Computed properties of TiWIrAl3 (Amm2)

This crystal was derived from TiWPtAl3 (Amm2; itself made from TiAl2 by substitution) by replacing Pt by Ir.

How was it computed?
r2SCAN: meta-GGA DFT, gave the structure
HSE06: hybrid DFT, relaxed for itself

Computing times, on virtual CPUs of a shared AMD EPYC server
Method | k-points | One run
r2SCAN | 10×12×12 | 2.4 min on 1 CPU
r2SCAN+SOC | 10×12×12 | 4.2 min on 2 CPUs
HSE06 | 8×10×10 | 2 min on 8 CPUs
PBEsol+DMFT (w2dynamics) | 10×8×10 | not given
One run is the wall time to compute the 6-atom cell from scratch, at fixed geometry with those k-points, plus any analysis of its bands, orbitals and charges, which differs between methods. DMFT's k-points and times are for primitive cells, which can have fewer atoms, and one run covers its bands and all the iterations of its loop.

The plasma energy is the unscreened one, from the bands' slopes on the Fermi surface, which was sampled on a fine grid of its own, and not on the k-mesh. It is not the plasmon's energy, which is shifted by transitions between bands. Among metals that have been measured, Drude fits to optical data mostly come within 10% of such values for simple and noble metals. They are up to about 40% lower for transition metals and their compounds, and lower still for strongly correlated ones. The mean over directions is a root mean square. Spin-orbit coupling can matter with Ir and W: in tests on metals with 5d elements, it lowered the plasma energy by 5% typically and 17% at most. The product ρλ of resistivity and mean free path follows from the Fermi surface alone, which was sampled on a fine grid of its own, and not on the k-mesh. It assumes one mean free path λ for all electrons, and gives neither ρ nor λ by itself. The smaller it is, the less resistivity a thin film's or wire's surfaces add. As a guide to real films it is rough: among metals that have been measured, fits to resistivity against thickness match it for some, and are larger for most, at times tenfold. The mean over directions is a harmonic one. Spin-orbit coupling can matter with Ir and W: in tests on W and Pt, it raised ρλ by 10 to 25%. HSE06 tends to make a metal's bands too wide and its moments too large, so a GGA is often nearer to measurement.

Where are the atoms?
Orthorhombic, Amm2 (No. 38), with a = 4.180 Å, b = 3.496 Å, c = 12.174 Å
Al 2a (0, 0, 0.5038), 2b (1/2, 0, 0.0021), 2b (1/2, 0, 0.3212)
Ti 2a (0, 0, 0.1700)
W 2a (0, 0, 0.8433)
Ir 2b (1/2, 0, 0.6596)

What does the calculation predict?
Formation energy (eV/atom): r2SCAN gives −0.496, HSE06 gives −0.523
Volume per atom (Å³): r2SCAN gives 14.83, HSE06 gives 14.76
Drude plasma energy (mean over directions), in eV: r2SCAN gives 3.18
Resistivity times mean free path, ρλ (mean over directions), in 10⁻¹⁶ Ω m²: r2SCAN gives 19.1

It has no band gap in r2SCAN, and the states at the Fermi level are mainly W d and Ti d. It has none in HSE06 either. Dynamical mean-field theory (PBEsol+DMFT in w2dynamics; U = 3.7 eV and J = 0.57 eV on Ti d) describes the paramagnet at 600 K. Such results depend on U and J. The paramagnet is a Fermi liquid. It has a mass enhancement of 1.0 and no large unscreened d moment.

What is known of its stability?
At 0 K, PBEsol in a DFT program finds an imaginary vibration in a supercell of 288 atoms, which may only come from too few k-points.